Orthorhombic Hf5Co9As7 from first principles

The starting structure is that of Hf5Pd9P7 (Amm2), with Pd replaced by Co, and P replaced by As.

VASP relaxed the atoms and the lattice in PBE, with PBE PAW potentials (Co, As, Hf_pv), a 520 eV cutoff, Gaussian smearing of 0.1 eV and 7×4×4 k-points along the computed cell's own vectors. The spins are collinear and spin–orbit coupling is left out, so no moment has an orbital part. An atom's moment is the part within a sphere round it, so the atoms' moments needn't add up to the cell's. In a test, such moments on V to Ni lay typically 0.2 to 0.4 μB from measured ordered moments. In a test, a search of spin orders like the one below ended with antiparallel spins for three in four known antiferromagnets, and with parallel ones for seven in eight ferromagnets.

Computing times, on virtual CPUs of a shared Intel Xeon server
Method | k-points | Work | Runs | Total CPU time
PBE (VASP) | 7×4×4 | 1 cell of 21 atoms, relaxed | 5 | 9.8 h
A total includes any relaxation, mostly from another method's geometry, and further runs for band edges, spin states, other properties or references, whose cells and meshes can differ.

The PBE formation energy is against the pure elements, each relaxed by the same method, and has no fitted corrections. In a test on known compounds, such values lay typically 0.05 eV per atom from measured enthalpies, and over 0.18 in one case of ten. It doesn't show whether the crystal is stable against other compounds.

Property | Method and value
Net spin moment of the 21-atom cell | PBE gives 7.71 μB
Formation energy | PBE gives −0.574 eV/atom
Volume | PBE gives 14.39 Å³ per atom

In PBE the state given has parallel spins, and no gap or one of under 0.1 eV. Its spins started with sizes of 2.5 μB on Co. The crystal was first relaxed from a start with parallel spins, and two other patterns of signs were then tried at that geometry. The first state is the one given. The nearest other had antiparallel spins that don't cancel, with a net moment of 1.49 μB for this cell, and lay 8 meV per atom of Co above it. So small a difference leaves the true order open. The relaxation kept the symmetry of the atoms and their starting spins. Any distortions of under 0.02 Å were then averaged out.

The crystal is orthorhombic (Amm2). Its 21-atom cell in POSCAR format:
Hf5Co9As7
1.0
-3.8206 0 0
0 0 -6.2894
0 -12.5716 -3.1447
Co As Hf
9 7 5
Direct
0.5 0.8497 0.8948
0.5 0.4337 0.675
0 0.7778 0.3948
0 0.1726 0.6052
0.5 0.1758 0
0 0.4692 0.2616
0 0.7307 0.7384
0.5 0.1087 0.325
0.5 0.7445 0.1052
0.5 0.0297 0.7136
0.5 0.7434 0.2864
0.5 0.5081 0.8482
0.5 0.3563 0.1518
0 0.5643 0.5798
0 0.1441 0.4202
0 0.9334 0
0.5 0.4185 0.4586
0.5 0.8771 0.5414
0 0.5116 0
0 0.2219 0.8137
0 0.0356 0.1863

Spin moments in μB, in the same order of atoms:
PBE: 0.93 0.67 0.47 0.47 0.81 1.36 1.36 0.67 0.93 0.03 0.03 0.01 0.01 0.02 0.02 0.03 0.01 0.01 0.03 0.00 0.00